Relaxed structures: Al8PAs3Sb4

In Al8PAs3Sb4, one Al atom in 16 (site 7 of 8) was replaced by Zn, In or Sn. All runs used one cell of 32 atoms, in which the atoms and the lattice relaxed.

Al8PAs3Sb4 (Pm), relaxed in r2SCAN:
{"group": "Pm", "cell": {"a": 7.226, "b": 4.158, "c": 13.663, "beta": 90.0}, "sites": [["Al", "1a", 0.147, 0, 0.9918], ["Al", "1a", 0.1481, 0, 0.4932], ["Al", "1a", 0.8153, 0, 0.7534], ["Al", "1a", 0.8192, 0, 0.2586], ["Al", "1b", 0.3522, 0.5, 0.243], ["Al", "1b", 0.3593, 0.5, 0.7415], ["Al", "1b", 0.679, 0.5, 0.5121], ["Al", "1b", 0.6802, 0.5, 0.0065], ["As", "1a", 0.822, 0, 0.4421], ["As", "1a", 0.8223, 0, 0.937], ["As", "1b", 0.6769, 0.5, 0.1896], ["P", "1b", 0.6764, 0.5, 0.6898], ["Sb", "1a", 0.1598, 0, 0.1854], ["Sb", "1a", 0.1625, 0, 0.6858], ["Sb", "1b", 0.3397, 0.5, 0.9347], ["Sb", "1b", 0.3401, 0.5, 0.4361]]}

Al8PAs3Sb4 (Pm), relaxed in PBEsol:
{"group": "Pm", "cell": {"a": 7.21, "b": 4.152, "c": 13.61, "beta": 90.01}, "sites": [["Al", "1a", 0.1464, 0, 0.9912], ["Al", "1a", 0.1479, 0, 0.4926], ["Al", "1a", 0.8152, 0, 0.7533], ["Al", "1a", 0.8191, 0, 0.2591], ["Al", "1b", 0.3525, 0.5, 0.2424], ["Al", "1b", 0.36, 0.5, 0.741], ["Al", "1b", 0.6789, 0.5, 0.5126], ["Al", "1b", 0.6803, 0.5, 0.0068], ["As", "1a", 0.8208, 0, 0.4426], ["As", "1a", 0.821, 0, 0.9369], ["As", "1b", 0.6781, 0.5, 0.1898], ["P", "1b", 0.6776, 0.5, 0.6901], ["Sb", "1a", 0.1593, 0, 0.1853], ["Sb", "1a", 0.1625, 0, 0.6859], ["Sb", "1b", 0.3399, 0.5, 0.9347], ["Sb", "1b", 0.3406, 0.5, 0.436]]}

Al8PAs3Sb4 (Pm), relaxed in r2SCAN+D3(BJ)-ATM:
{"group": "Pm", "cell": {"a": 7.199, "b": 4.142, "c": 13.61, "beta": 90.0}, "sites": [["Al", "1a", 0.1467, 0, 0.9917], ["Al", "1a", 0.1479, 0, 0.4931], ["Al", "1a", 0.8152, 0, 0.7535], ["Al", "1a", 0.8192, 0, 0.2588], ["Al", "1b", 0.3525, 0.5, 0.2429], ["Al", "1b", 0.3596, 0.5, 0.7414], ["Al", "1b", 0.679, 0.5, 0.5122], ["Al", "1b", 0.6803, 0.5, 0.0066], ["As", "1a", 0.8216, 0, 0.4421], ["As", "1a", 0.8219, 0, 0.9369], ["As", "1b", 0.6773, 0.5, 0.1895], ["P", "1b", 0.6768, 0.5, 0.6898], ["Sb", "1a", 0.1597, 0, 0.1854], ["Sb", "1a", 0.1624, 0, 0.6859], ["Sb", "1b", 0.3398, 0.5, 0.9347], ["Sb", "1b", 0.3403, 0.5, 0.4361]]}

Al8PAs3Sb4 (Pm), relaxed in HSE06:
{"group": "Pm", "cell": {"a": 7.222, "b": 4.156, "c": 13.649, "beta": 90.0}, "sites": [["Al", "1a", 0.1473, 0, 0.9917], ["Al", "1a", 0.1485, 0, 0.4931], ["Al", "1a", 0.8153, 0, 0.7531], ["Al", "1a", 0.8193, 0, 0.2586], ["Al", "1b", 0.3518, 0.5, 0.2429], ["Al", "1b", 0.3592, 0.5, 0.7414], ["Al", "1b", 0.6788, 0.5, 0.5122], ["Al", "1b", 0.6801, 0.5, 0.0064], ["As", "1a", 0.8221, 0, 0.4423], ["As", "1a", 0.8224, 0, 0.9369], ["As", "1b", 0.6767, 0.5, 0.1896], ["P", "1b", 0.6763, 0.5, 0.6898], ["Sb", "1a", 0.1597, 0, 0.1854], ["Sb", "1a", 0.1626, 0, 0.6859], ["Sb", "1b", 0.3397, 0.5, 0.9347], ["Sb", "1b", 0.3402, 0.5, 0.4362]]}

Zn substituting for Al (site 7 of 8) in Al8PAs3Sb4 (Pm), 1 in 16, relaxed in r2SCAN:
32
Lattice="0 -8.1618 0 7.2996 -4.0809 0.0006 0.0012 4.0809 13.7004" pbc="T T T"
Al 2.338 -8.162 0.073
Al 2.363 -4.081 0.088
Sb 6.164 -10.198 2.534
Sb 6.164 -6.125 2.534
As 2.375 -8.162 2.58
As 2.375 -4.081 2.59
Al 4.709 -4.081 3.344
Al 4.704 -8.162 3.355
Al 1.326 -6.12 3.552
Al 1.326 -2.042 3.552
Sb 4.786 -8.162 5.985
As 1.294 -6.119 6.046
Sb 4.806 -4.081 5.978
As 1.294 -2.043 6.046
Al 6.254 -6.125 6.791
Al 6.254 -2.036 6.791
Al 2.35 -4.081 7.029
Al 2.328 0 7.047
Sb 6.128 -6.177 9.406
P 2.381 -4.081 9.449
Sb 6.128 -1.985 9.406
P 2.343 0 9.437
Al 4.671 -4.081 10.15
Zn 4.569 0 10.174
Al 1.342 -2.021 10.301
Al 1.342 2.021 10.301
Sb 4.81 -4.081 12.795
As 1.291 -2.035 12.821
Sb 4.798 0 12.766
As 1.291 2.035 12.821
Al 6.254 -6.142 13.59
Al 6.254 -2.02 13.59

Zn substituting for Al (site 7 of 8) in Al8PAs3Sb4 (Pm), 1 in 16, relaxed in PBEsol:
32
Lattice="0 -8.1323 0 7.2876 -4.0661 0.0017 0.0032 4.0661 13.6544" pbc="T T T"
Al 2.336 -8.132 0.073
Al 2.364 -4.066 0.092
Sb 6.16 -10.161 2.525
Sb 6.16 -6.103 2.525
As 2.365 -8.132 2.569
As 2.366 -4.066 2.582
Al 4.693 -8.132 3.337
Al 4.699 -4.066 3.33
Al 1.325 -6.098 3.546
Al 1.325 -2.034 3.546
Sb 4.771 -8.132 5.964
As 1.299 -6.096 6.031
Sb 4.796 -4.066 5.962
As 1.299 -2.036 6.031
Al 6.248 -6.106 6.77
Al 6.248 -2.026 6.77
Al 2.35 -4.066 7.016
Al 2.324 0 7.031
Sb 6.114 -6.175 9.383
P 2.377 -4.066 9.424
Sb 6.114 -1.957 9.383
P 2.334 0 9.412
Al 4.671 -4.066 10.104
Zn 4.543 0 10.137
Al 1.338 -2.017 10.265
Al 1.338 2.017 10.265
Sb 4.803 -4.066 12.748
Sb 4.791 0 12.713
As 1.3 -2.026 12.774
As 1.3 2.026 12.774
Al 6.253 -6.12 13.539
Al 6.253 -2.012 13.539

Zn substituting for Al (site 7 of 8) in Al8PAs3Sb4 (Pm), 1 in 16, relaxed in r2SCAN+D3(BJ)-ATM:
32
Lattice="0 -8.1257 0 7.2727 -4.0629 0.0007 0.0013 4.0629 13.6492" pbc="T T T"
Al 2.329 -8.126 0.074
Al 2.355 -4.063 0.089
Sb 6.143 -10.153 2.525
Sb 6.143 -6.098 2.525
As 2.364 -8.126 2.569
As 2.364 -4.063 2.579
Al 4.685 -8.126 3.342
Al 4.689 -4.063 3.331
Al 1.322 -6.093 3.54
Al 1.322 -2.033 3.54
Sb 4.766 -8.126 5.963
As 1.291 -6.092 6.023
Sb 4.787 -4.063 5.956
As 1.291 -2.034 6.023
Al 6.233 -6.099 6.765
Al 6.233 -2.027 6.765
Al 2.342 -4.063 7.004
Al 2.319 0 7.022
Sb 6.106 -6.152 9.372
P 2.371 -4.063 9.414
Sb 6.106 -1.974 9.372
P 2.332 0 9.402
Al 4.654 -4.063 10.11
Zn 4.548 0 10.136
Al 1.337 -2.013 10.264
Al 1.337 2.013 10.264
Sb 4.792 -4.063 12.747
Sb 4.78 0 12.718
As 1.289 -2.026 12.772
As 1.289 2.026 12.772
Al 6.234 -6.115 13.539
Al 6.234 -2.011 13.539

Zn substituting for Al (site 7 of 8) in Al8PAs3Sb4 (Pm), 1 in 16, relaxed in HSE06:
32
Lattice="0 -8.1871 0 7.2832 -4.0935 0.0018 0.0035 4.0935 13.6819" pbc="T T T"
Al 2.336 -8.187 0.075
Al 2.362 -4.094 0.091
Sb 6.146 -10.229 2.537
Sb 6.146 -6.145 2.537
As 2.374 -8.187 2.58
As 2.374 -4.094 2.59
Al 4.709 -8.187 3.349
Al 4.714 -4.094 3.336
Al 1.325 -6.139 3.539
Al 1.325 -2.048 3.539
Sb 4.778 -8.187 5.983
As 1.296 -6.136 6.035
Sb 4.801 -4.094 5.975
As 1.296 -2.051 6.035
Al 6.237 -6.145 6.774
Al 6.237 -2.043 6.774
Al 2.348 -4.094 7.017
Al 2.32 0 7.03
Sb 6.119 -6.191 9.388
P 2.37 -4.094 9.437
Sb 6.119 -1.996 9.388
P 2.313 0 9.418
Al 4.656 -4.094 10.142
Zn 4.542 0 10.169
Al 1.34 -2.031 10.294
Al 1.34 2.031 10.294
Sb 4.807 -4.094 12.778
As 1.294 -2.041 12.809
Sb 4.798 0 12.758
As 1.294 2.041 12.809
Al 6.236 -6.158 13.576
Al 6.236 -2.029 13.576

In substituting for Al (site 7 of 8) in Al8PAs3Sb4 (Pm), 1 in 16, relaxed in r2SCAN:
32
Lattice="0 -8.343 0 7.2634 -4.1715 0.0058 0.0109 4.1715 13.706" pbc="T T T"
Al 2.328 -8.343 0.092
Al 2.316 -4.171 0.103
Sb 6.11 -10.417 2.564
As 2.356 -8.343 2.6
Sb 6.11 -6.269 2.564
As 2.348 -4.171 2.602
Al 4.709 -4.171 3.314
Al 4.704 -8.343 3.358
Al 1.32 -6.255 3.543
Al 1.32 -2.088 3.543
Sb 4.782 -8.343 6.003
As 1.294 -6.251 6.047
Sb 4.788 -4.171 5.957
As 1.294 -2.092 6.047
Al 6.191 -6.25 6.733
Al 6.191 -2.093 6.733
Al 2.336 -4.171 7.013
Al 2.307 0 7.006
Sb 6.14 -6.177 9.361
Sb 6.14 -2.166 9.361
P 2.248 0 9.421
P 2.36 -4.171 9.452
Al 4.656 -4.171 10.165
In 4.673 0 10.186
Al 1.344 -2.084 10.324
Al 1.344 2.084 10.324
Sb 4.808 -4.171 12.809
As 1.306 -2.085 12.842
As 1.306 2.085 12.842
Sb 4.827 0 12.95
Al 6.222 -6.234 13.622
Al 6.222 -2.109 13.622

In substituting for Al (site 7 of 8) in Al8PAs3Sb4 (Pm), 1 in 16, relaxed in PBEsol:
32
Lattice="0 -8.3284 0 7.2442 -4.1642 0.0063 0.0118 4.1642 13.6519" pbc="T T T"
Al 2.321 -8.328 0.096
Al 2.309 -4.164 0.103
Sb 6.098 -10.397 2.555
As 2.341 -8.328 2.593
Sb 6.098 -6.26 2.555
As 2.333 -4.164 2.593
Al 4.688 -8.328 3.34
Al 4.694 -4.164 3.286
Al 1.318 -6.245 3.536
Al 1.318 -2.084 3.536
Sb 4.771 -4.164 5.928
Sb 4.765 -8.328 5.98
As 1.3 -6.24 6.03
As 1.3 -2.088 6.03
Al 6.175 -6.239 6.697
Al 6.175 -2.089 6.697
Al 2.332 -4.164 6.993
Al 2.3 0 6.989
Sb 6.122 -6.166 9.324
Sb 6.122 -2.162 9.324
P 2.344 -4.164 9.419
P 2.238 0 9.393
Al 4.638 -4.164 10.119
In 4.658 0 10.145
Al 1.342 -2.082 10.283
Al 1.342 2.082 10.283
Sb 4.793 -4.164 12.758
As 1.314 -2.082 12.79
As 1.314 2.082 12.79
Sb 4.818 0 12.904
Al 6.213 -6.22 13.562
Al 6.213 -2.108 13.562

In substituting for Al (site 7 of 8) in Al8PAs3Sb4 (Pm), 1 in 16, relaxed in r2SCAN+D3(BJ)-ATM:
32
Lattice="0 -8.3099 0 7.2354 -4.155 0.006 0.0113 4.155 13.6527" pbc="T T T"
Al 2.319 -8.31 0.093
Al 2.306 -4.155 0.104
Sb 6.088 -10.375 2.554
As 2.344 -8.31 2.59
Sb 6.088 -6.245 2.554
As 2.336 -4.155 2.592
Al 4.684 -8.31 3.344
Al 4.69 -4.155 3.299
Al 1.316 -6.231 3.531
Al 1.316 -2.079 3.531
Sb 4.768 -4.155 5.933
Sb 4.762 -8.31 5.98
As 1.292 -6.226 6.023
As 1.292 -2.084 6.023
Al 6.168 -6.225 6.706
Al 6.168 -2.084 6.706
Al 2.327 -4.155 6.987
Al 2.297 0 6.981
Sb 6.117 -6.152 9.325
Sb 6.117 -2.158 9.325
P 2.348 -4.155 9.416
P 2.235 0 9.386
Al 4.637 -4.155 10.125
In 4.652 0 10.146
Al 1.34 -2.077 10.285
Al 1.34 2.077 10.285
Sb 4.789 -4.155 12.759
As 1.304 -2.077 12.792
As 1.304 2.077 12.792
Sb 4.809 0 12.902
Al 6.202 -6.209 13.568
Al 6.202 -2.101 13.568

In substituting for Al (site 7 of 8) in Al8PAs3Sb4 (Pm), 1 in 16, relaxed in HSE06:
32
Lattice="0 -8.3394 0 7.2585 -4.1697 0.0057 0.0108 4.1697 13.6922" pbc="T T T"
Al 2.328 -8.339 0.09
Al 2.314 -4.17 0.102
Sb 6.107 -10.412 2.562
As 2.355 -8.339 2.598
Sb 6.107 -6.267 2.562
As 2.347 -4.17 2.6
Al 4.709 -4.17 3.308
Al 4.703 -8.339 3.355
Al 1.319 -6.253 3.54
Al 1.319 -2.086 3.54
Sb 4.779 -8.339 5.998
As 1.293 -6.249 6.043
Sb 4.783 -4.17 5.95
As 1.293 -2.091 6.043
Al 6.184 -6.247 6.725
Al 6.184 -2.093 6.725
Al 2.336 -4.17 7.008
Al 2.306 0 7.001
Sb 6.134 -6.174 9.352
P 2.358 -4.17 9.443
Sb 6.134 -2.166 9.352
P 2.25 0 9.414
Al 4.654 -4.17 10.154
In 4.672 0 10.174
Al 1.343 -2.083 10.311
Al 1.343 2.083 10.311
Sb 4.805 -4.17 12.797
As 1.304 -2.084 12.828
As 1.304 2.084 12.828
Sb 4.823 0 12.937
Al 6.216 -6.232 13.609
Al 6.216 -2.108 13.609

Sn substituting for Al (site 7 of 8) in Al8PAs3Sb4 (Pm), 1 in 16, relaxed in r2SCAN:
32
Lattice="0 -8.3201 0 7.3227 -4.1601 0.0188 0.0352 4.1601 13.6546" pbc="T T T"
Al 2.354 -8.32 0.111
Al 2.354 -4.16 0.088
Sb 6.172 -10.386 2.566
As 2.399 -8.32 2.609
Sb 6.172 -6.254 2.566
As 2.402 -4.16 2.584
Al 4.764 -4.16 3.317
Al 4.752 -8.32 3.383
Al 1.34 -6.232 3.518
Al 1.34 -2.088 3.518
Sb 4.79 -8.32 6.039
As 1.298 -6.22 6.017
Sb 4.84 -4.16 5.961
As 1.298 -2.1 6.017
Al 6.255 -6.242 6.723
Al 6.255 -2.078 6.723
Al 2.369 -4.16 6.983
Al 2.269 0 6.976
Sb 6.272 -6.124 9.35
Sb 6.272 -2.196 9.35
P 2.416 -4.16 9.419
P 2.155 0 9.38
Al 4.709 -4.16 10.145
Sn 4.685 0 10.057
Al 1.388 -2.103 10.312
Al 1.388 2.103 10.312
Sb 4.863 -4.16 12.781
As 1.341 -2.082 12.81
As 1.341 2.082 12.81
Sb 4.904 0 12.876
Al 6.302 -6.213 13.571
Al 6.302 -2.107 13.571

Sn substituting for Al (site 7 of 8) in Al8PAs3Sb4 (Pm), 1 in 16, relaxed in PBEsol:
32
Lattice="0 -8.3367 0 7.2929 -4.1684 0.0143 0.027 4.1684 13.5699" pbc="T T T"
Al 2.338 -8.337 0.113
Al 2.332 -4.168 0.082
Sb 6.141 -10.408 2.546
Sb 6.141 -6.265 2.546
As 2.374 -8.337 2.601
As 2.37 -4.168 2.57
Al 4.728 -8.337 3.35
Al 4.732 -4.168 3.277
Al 1.331 -6.247 3.501
Al 1.331 -2.09 3.501
Sb 4.807 -4.168 5.918
Sb 4.775 -8.337 6.003
As 1.303 -6.236 5.992
As 1.303 -2.101 5.992
Al 6.226 -6.247 6.659
Al 6.226 -2.09 6.659
Al 2.349 -4.168 6.944
Al 2.267 0 6.94
Sb 6.232 -6.105 9.287
Sb 6.232 -2.232 9.287
P 2.19 0 9.344
P 2.361 -4.168 9.365
Sn 4.701 0 9.986
Al 4.638 -4.168 10.078
Al 1.39 -2.104 10.244
Al 1.39 2.104 10.244
Sb 4.83 -4.168 12.703
As 1.34 -2.088 12.732
As 1.34 2.088 12.732
Sb 4.875 0 12.797
Al 6.274 -6.221 13.469
Al 6.274 -2.115 13.469

Sn substituting for Al (site 7 of 8) in Al8PAs3Sb4 (Pm), 1 in 16, relaxed in r2SCAN+D3(BJ)-ATM:
32
Lattice="0 -8.2903 0 7.2927 -4.1451 0.0182 0.0341 4.1451 13.5944" pbc="T T T"
Al 2.343 -8.29 0.112
Al 2.343 -4.145 0.088
Sb 6.147 -10.349 2.553
As 2.386 -8.29 2.599
Sb 6.147 -6.231 2.553
As 2.388 -4.145 2.573
Al 4.742 -4.145 3.3
Al 4.731 -8.29 3.367
Al 1.334 -6.21 3.503
Al 1.334 -2.08 3.503
Sb 4.818 -4.145 5.935
Sb 4.769 -8.29 6.014
As 1.295 -6.197 5.991
As 1.295 -2.093 5.991
Al 6.23 -6.219 6.69
Al 6.23 -2.071 6.69
Al 2.259 0 6.946
Al 2.358 -4.145 6.953
Sb 6.246 -6.101 9.31
Sb 6.246 -2.19 9.31
P 2.146 0 9.342
P 2.402 -4.145 9.378
Sn 4.665 0 10.008
Al 4.685 -4.145 10.098
Al 1.385 -2.098 10.269
Al 1.385 2.098 10.269
Sb 4.84 -4.145 12.724
As 1.338 -2.075 12.755
Sb 4.882 0 12.816
As 1.338 2.075 12.755
Al 6.278 -6.19 13.507
Al 6.278 -2.1 13.507

Sn substituting for Al (site 7 of 8) in Al8PAs3Sb4 (Pm), 1 in 16, relaxed in HSE06:
32
Lattice="0 -8.3567 0 7.2914 -4.1783 0.0129 0.0242 4.1783 13.6274" pbc="T T T"
Al 2.342 -8.357 0.107
Al 2.336 -4.178 0.082
Sb 6.132 -10.433 2.558
As 2.377 -8.357 2.607
Sb 6.132 -6.28 2.558
As 2.372 -4.178 2.578
Al 4.733 -4.178 3.298
Al 4.73 -8.357 3.375
Al 1.326 -6.262 3.513
Al 1.326 -2.094 3.513
Sb 4.801 -4.178 5.938
Sb 4.781 -8.357 6.03
As 1.293 -6.253 6.013
As 1.293 -2.104 6.013
Al 6.217 -6.253 6.694
Al 6.217 -2.103 6.694
Al 2.343 -4.178 6.973
Al 2.265 0 6.971
Sb 6.228 -6.096 9.318
Sb 6.228 -2.26 9.318
P 2.361 -4.178 9.406
P 2.209 0 9.379
Sn 4.734 0 10.016
Al 4.637 -4.178 10.131
Al 1.385 -2.096 10.282
Al 1.385 2.096 10.282
Sb 4.837 -4.178 12.759
As 1.328 -2.092 12.784
Sb 4.874 0 12.837
As 1.328 2.092 12.784
Al 6.262 -6.243 13.537
Al 6.262 -2.113 13.537
